Relaxed structures: MgSc2VO6

One point defect at a time was put into MgSc2VO6: O vacancy (site 1 of 6); V interstitial; Ar interstitial. The perfect cell has 30 atoms. Its lattice was held, and the atoms relaxed.

MgSc2VO6 (P1), spin-polarized, relaxed in HSE06:
30
Lattice="2.6161 -1.5423 4.6167 -5.1085 2.9828 4.6242 -7.7111 -4.5006 0.0097" pbc="T T T"
Mg -0.009 0.005 0.011
Sc -2.544 -1.482 1.66
V -5.12 -3.026 2.219
O -4.395 -4.569 3.121
O -6.67 -2.873 3.101
O -1.525 -2.881 3.095
O -9.234 -1.661 3.149
O -4.089 -1.669 3.143
O -6.974 -0.052 3.123
O -1.829 -0.06 3.117
Sc 0.04 -0.054 3.969
Sc -5.106 -0.045 3.975
Mg -7.684 -1.521 4.639
Mg -2.539 -1.529 4.633
O -6.168 -4.581 5.531
O -8.346 -3.208 5.503
O -3.201 -3.216 5.498
O -11.003 -1.323 5.485
O -5.858 -1.331 5.48
O -0.713 -1.339 5.474
O -8.747 -0.064 5.533
O -3.602 -0.072 5.527
O -5.78 1.301 5.499
Sc -10.219 -3.008 6.288
Sc -5.074 -3.017 6.282
V -5.083 -0.052 6.838
V 0.062 -0.06 6.832
O -1.488 0.094 7.713
O -4.052 1.306 7.762
Sc -7.635 -1.58 8.597

MgSc2VO6 (P1), spin-polarized, relaxed in PBEsol:
30
Lattice="2.6172 -1.5392 4.599 -5.1043 2.968 4.5999 -7.7125 -4.4904 0.0091" pbc="T T T"
Sc -2.541 -1.484 1.646
V -5.11 -3.026 2.211
O -4.402 -4.556 3.121
O -6.69 -2.862 3.096
O -1.546 -2.868 3.093
O -9.241 -1.662 3.131
O -4.097 -1.668 3.127
O -6.979 -0.055 3.119
O -1.834 -0.06 3.116
Sc -5.099 -0.044 3.949
Sc 0.046 -0.049 3.946
Mg -7.67 -1.529 4.605
Mg -2.526 -1.534 4.602
Mg -5.103 2.967 4.6
O -0.708 -1.34 5.45
O -6.162 -4.576 5.502
O -8.345 -3.204 5.484
O -3.2 -3.209 5.481
O -10.997 -1.329 5.456
O -5.852 -1.335 5.453
O -8.738 -0.075 5.5
O -3.594 -0.08 5.496
O -5.777 1.292 5.478
Sc -5.069 -3.017 6.249
Sc -10.214 -3.012 6.252
V -5.07 -0.064 6.808
V 0.075 -0.069 6.805
O -1.505 0.095 7.69
O -4.056 1.294 7.724
Sc -7.626 -1.577 8.551

MgSc2VO6 (P1), spin-polarized, relaxed in r2SCAN:
30
Lattice="2.6256 -1.5453 4.6222 -5.1088 2.9807 4.6168 -7.7272 -4.5125 0.0021" pbc="T T T"
Sc -2.548 -1.485 1.649
V -5.123 -3.037 2.218
O -4.406 -4.586 3.13
O -6.686 -2.878 3.103
O -1.532 -2.883 3.104
O -9.244 -1.67 3.144
O -4.09 -1.675 3.145
O -6.986 -0.064 3.126
O -1.833 -0.069 3.127
Sc 0.043 -0.054 3.967
Sc -5.111 -0.05 3.966
Mg -7.687 -1.534 4.617
Mg -2.533 -1.539 4.618
Mg 2.621 -1.543 4.619
O -6.169 -4.602 5.528
O -8.353 -3.212 5.495
O -3.199 -3.217 5.496
O -11.022 -1.339 5.469
O -5.868 -1.343 5.47
O -0.714 -1.348 5.471
O -8.75 -0.081 5.524
O -3.596 -0.085 5.525
O -5.78 1.305 5.492
Sc -10.23 -3.022 6.269
Sc -5.076 -3.026 6.27
V -5.077 -0.061 6.836
V 0.076 -0.066 6.837
O -1.487 0.094 7.722
O -4.045 1.301 7.763
Sc -7.639 -1.59 8.587

A neutral O vacancy (site 1 of 6) in MgSc2VO6 (P1), 30-atom cell, spin-polarized, relaxed in HSE06:
29
Lattice="2.6161 -1.5423 4.6167 -5.1085 2.9828 4.6242 -7.7111 -4.5006 0.0097" pbc="T T T"
Sc -2.598 -1.625 1.568
V -5.083 -3.028 2.215
O -4.398 -4.606 3.146
O -1.605 -2.755 3.141
O -9.301 -1.614 3.09
O -6.784 -2.798 3.182
O -3.931 -1.504 3.151
Sc -5.053 -0.07 3.99
Sc -7.375 -4.535 4.059
Mg -7.697 -1.594 4.605
Mg -5.035 2.907 4.62
Mg -2.522 -1.619 4.733
O -8.477 -3.285 5.335
O -8.711 -0.116 5.442
O -6.087 -4.632 5.543
O -3.207 -3.228 5.53
O -0.66 -1.353 5.485
O -11.009 -1.334 5.487
O -5.891 -1.336 5.508
O -3.555 -0.068 5.472
O -5.764 1.284 5.57
Sc -5.067 -3.053 6.308
Sc -10.272 -2.995 6.307
V -7.772 -4.415 6.778
V -5.06 -0.063 6.846
O -4.389 -1.491 7.704
O -1.629 0.097 7.763
O -4.089 1.299 7.768
Sc -7.643 -1.542 8.584

A neutral O vacancy (site 1 of 6) in MgSc2VO6 (P1), 30-atom cell, spin-polarized, relaxed in PBEsol:
29
Lattice="2.6172 -1.5392 4.599 -5.1043 2.968 4.5999 -7.7125 -4.4904 0.0091" pbc="T T T"
Sc -2.59 -1.591 1.581
V -5.071 -3.032 2.193
O -4.386 -4.536 3.112
O -6.764 -2.828 3.128
O -1.625 -2.747 3.145
O -9.304 -1.672 3.092
O -4.028 -1.581 3.13
Sc -7.426 -4.546 3.995
Sc -5.083 -0.059 3.962
Mg -7.655 -1.578 4.564
Mg -5.053 2.921 4.611
Mg -2.523 -1.609 4.688
O -8.461 -3.271 5.342
O -8.707 -0.116 5.42
O -6.106 -4.58 5.486
O -3.185 -3.243 5.506
O -5.887 -1.35 5.49
O -10.998 -1.323 5.472
O -0.674 -1.334 5.479
O -3.559 -0.095 5.45
O -5.766 1.305 5.55
Sc -5.044 -3.032 6.273
Sc -2.572 1.47 6.266
V -7.751 -4.393 6.736
V -5.068 -0.069 6.805
O -4.374 -1.578 7.722
O -1.589 0.117 7.736
O -4.036 1.281 7.765
Sc -7.605 -1.537 8.534

A neutral O vacancy (site 1 of 6) in MgSc2VO6 (P1), 30-atom cell, spin-polarized, relaxed in r2SCAN:
29
Lattice="2.6256 -1.5453 4.6222 -5.1088 2.9807 4.6168 -7.7272 -4.5125 0.0021" pbc="T T T"
Sc -2.605 -1.61 1.572
V -5.085 -3.044 2.204
O -4.408 -4.61 3.145
O -9.314 -1.644 3.088
O -6.786 -2.81 3.159
O -1.611 -2.76 3.151
O -3.943 -1.519 3.157
Sc -7.405 -4.55 4.034
Sc -5.057 -0.08 3.986
Mg -7.696 -1.596 4.585
Mg -5.047 2.909 4.609
Mg -2.522 -1.621 4.716
O -8.469 -3.285 5.345
O -8.718 -0.123 5.434
O -6.096 -4.638 5.517
O -3.2 -3.233 5.529
O -11.031 -1.354 5.467
O -5.904 -1.35 5.503
O -0.67 -1.347 5.48
O -3.548 -0.082 5.472
O -5.762 1.289 5.574
Sc -5.069 -3.063 6.288
Sc -10.286 -3.012 6.287
V -7.773 -4.439 6.777
V -5.064 -0.069 6.849
O -4.385 -1.517 7.712
O -1.604 0.094 7.773
O -4.065 1.277 7.788
Sc -7.649 -1.554 8.576

A neutral V interstitial in MgSc2VO6 (P1), 30-atom cell, spin-polarized, relaxed in HSE06:
31
Lattice="2.6161 -1.5423 4.6167 -5.1085 2.9828 4.6242 -7.7111 -4.5006 0.0097" pbc="T T T"
Mg -7.72 -4.49 0.21
Sc -2.572 -1.547 1.675
V -5.06 -3.038 2.226
O -6.829 -2.883 3.049
O -1.66 -2.814 3.139
O -9.368 -1.67 3.134
O -6.98 -0.099 3.109
O -1.812 0.027 3.096
O -4.069 -1.582 3.165
O -4.155 1.591 3.198
O -4.35 -4.565 3.284
Sc -7.591 -4.561 3.853
Sc -5.159 -0.095 3.975
V -2.503 1.452 4.239
Mg -2.53 -1.575 4.595
Mg -7.624 -1.529 4.592
O -8.535 -3.173 5.347
O -6.156 -4.49 5.415
O -10.924 -1.557 5.434
O -0.72 -1.364 5.408
O -3.415 0.097 5.396
O -3.188 -3.223 5.508
O -5.853 -1.355 5.471
O -8.703 -0.1 5.491
O -5.779 1.302 5.558
Sc -5.026 -3.027 6.281
V 0.021 -0.066 6.537
Sc -10.186 -3.011 6.727
V -5.071 -0.04 6.831
O -4.036 1.287 7.914
Sc -7.563 -1.453 8.603

A neutral V interstitial in MgSc2VO6 (P1), 30-atom cell, spin-polarized, relaxed in PBEsol:
31
Lattice="2.6172 -1.5392 4.599 -5.1043 2.968 4.5999 -7.7125 -4.4904 0.0091" pbc="T T T"
Mg -0.009 0.003 0.178
Sc -2.573 -1.525 1.653
V -5.064 -3.05 2.189
O -6.798 -2.882 3.048
O -1.607 -2.824 3.11
O -9.294 -1.63 3.123
O -1.822 -0.012 3.079
O -4.071 -1.634 3.151
O -4.19 1.597 3.21
O -4.367 -4.537 3.262
Sc 0.105 -0.072 3.85
Sc -5.144 -0.113 3.955
V -10.219 -3.023 4.196
Mg -2.52 -1.564 4.575
Mg -7.627 -1.534 4.559
O -8.541 -3.181 5.33
O -6.157 -4.494 5.415
O -10.909 -1.519 5.393
O -5.86 -1.364 5.448
O -0.736 -1.35 5.422
O -3.446 0.073 5.368
O -3.172 -3.216 5.497
O -8.695 -0.106 5.465
O -5.771 1.289 5.54
Sc -5.024 -3.026 6.247
V 0.036 -0.04 6.572
Sc -10.211 -3.021 6.664
V -5.062 -0.061 6.772
O -4.352 -1.608 7.685
O -4.058 1.26 7.877
Sc -7.569 -1.465 8.553

A neutral V interstitial in MgSc2VO6 (P1), 30-atom cell, spin-polarized, relaxed in r2SCAN:
31
Lattice="2.6256 -1.5453 4.6222 -5.1088 2.9807 4.6168 -7.7272 -4.5125 0.0021" pbc="T T T"
Mg -0.013 0.006 0.18
Sc -2.577 -1.546 1.662
V -5.063 -3.06 2.211
O -6.827 -2.891 3.049
O -1.63 -2.827 3.134
O -9.353 -1.659 3.117
O -6.991 -0.096 3.109
O -1.812 0.007 3.102
O -4.06 -1.596 3.168
O -4.174 1.6 3.203
O -4.365 -4.565 3.27
Sc -7.597 -4.576 3.859
Sc -5.166 -0.111 3.98
V -2.503 1.454 4.203
Mg -2.525 -1.574 4.592
Mg -7.636 -1.545 4.569
O -8.542 -3.184 5.34
O -6.165 -4.517 5.436
O -10.933 -1.565 5.394
O -0.729 -1.354 5.44
O -3.438 0.071 5.4
O -3.177 -3.228 5.511
O -5.876 -1.382 5.453
O -8.704 -0.11 5.474
O -5.775 1.31 5.564
Sc -5.029 -3.031 6.269
V 0.032 -0.061 6.581
Sc -10.217 -3.036 6.69
V -5.069 -0.062 6.817
O -4.023 1.285 7.929
Sc -7.572 -1.469 8.59

A neutral Ar interstitial in MgSc2VO6 (P1), 30-atom cell, spin-polarized, relaxed in HSE06:
31
Lattice="2.6161 -1.5423 4.6167 -5.1085 2.9828 4.6242 -7.7111 -4.5006 0.0097" pbc="T T T"
Mg -7.661 -4.399 0.22
Sc -2.495 -1.471 1.542
V -5.107 -2.884 2.251
O -1.497 0.047 2.574
O -1.623 -2.767 3.045
O -6.666 -2.729 3.106
O -9.298 -1.733 3.109
O -4.085 -1.442 3.096
O -4.263 -4.398 3.267
O -7.486 -0.018 3.462
Sc -5.459 0.128 3.589
Sc -7.571 -4.546 3.857
Mg -2.56 -1.719 4.616
Ar -2.879 0.647 4.577
Mg -7.683 -1.548 4.669
O -6.096 -4.366 5.339
O -0.696 -1.325 5.294
O -5.911 -1.26 5.424
O -5.621 1.238 5.384
O -3.189 -3.294 5.487
O -8.278 -3.178 5.496
O -10.965 -1.278 5.59
O -8.76 -0.095 5.656
Sc -5.07 -2.882 6.282
O -3.603 -0.909 6.295
Sc -10.009 -2.731 6.615
V -7.594 -4.52 6.654
V -5.104 -0.069 6.738
O -1.556 0.154 7.504
O -3.99 1.328 7.745
Sc -7.435 -1.575 8.603

A neutral Ar interstitial in MgSc2VO6 (P1), 30-atom cell, spin-polarized, relaxed in PBEsol:
31
Lattice="2.6172 -1.5392 4.599 -5.1043 2.968 4.5999 -7.7125 -4.4904 0.0091" pbc="T T T"
Mg -7.639 -4.361 0.188
Sc -2.501 -1.482 1.49
V -5.085 -2.857 2.272
O -1.554 0.02 2.62
O -1.623 -2.752 3.013
O -6.712 -2.699 3.097
O -9.322 -1.738 3.065
O -4.082 -1.442 3.092
O -4.253 -4.38 3.345
O -7.58 0.049 3.504
Sc -5.48 0.14 3.569
Sc -7.559 -4.535 3.805
Mg -2.557 -1.694 4.579
Mg -7.649 -1.575 4.623
Ar -2.981 0.645 4.64
O -0.674 -1.341 5.234
O -6.095 -4.35 5.318
O -8.292 -3.194 5.412
O -5.88 -1.223 5.358
O -5.65 1.273 5.351
O -3.118 -3.309 5.462
O -10.967 -1.28 5.579
O -8.726 -0.198 5.695
Sc -5.026 -2.845 6.257
O -3.623 -1.075 6.302
V -7.591 -4.532 6.607
Sc -9.908 -2.653 6.563
V -5.129 -0.053 6.722
O -1.549 0.128 7.423
O -3.971 1.294 7.622
Sc -7.376 -1.589 8.598

A neutral Ar interstitial in MgSc2VO6 (P1), 30-atom cell, spin-polarized, relaxed in r2SCAN:
31
Lattice="2.6256 -1.5453 4.6222 -5.1088 2.9807 4.6168 -7.7272 -4.5125 0.0021" pbc="T T T"
Mg -7.669 -4.401 0.187
Sc -2.498 -1.485 1.511
V -5.11 -2.883 2.26
O -1.506 0.029 2.584
O -1.624 -2.766 3.037
O -6.686 -2.727 3.111
O -9.31 -1.751 3.102
O -4.082 -1.446 3.101
O -4.263 -4.407 3.303
O -7.526 0.001 3.483
Sc -5.474 0.122 3.586
Sc -7.579 -4.563 3.846
Mg -2.564 -1.718 4.6
Mg -7.685 -1.572 4.645
Ar -2.91 0.645 4.598
O -6.097 -4.379 5.336
O -0.696 -1.342 5.281
O -5.915 -1.262 5.401
O -5.626 1.251 5.371
O -3.164 -3.304 5.486
O -8.288 -3.19 5.474
O -10.991 -1.289 5.581
O -8.759 -0.148 5.674
Sc -5.067 -2.88 6.273
O -3.609 -0.967 6.302
Sc -9.985 -2.706 6.593
V -7.606 -4.551 6.651
V -5.105 -0.064 6.735
O -1.557 0.147 7.486
O -3.972 1.318 7.727
Sc -7.415 -1.59 8.603
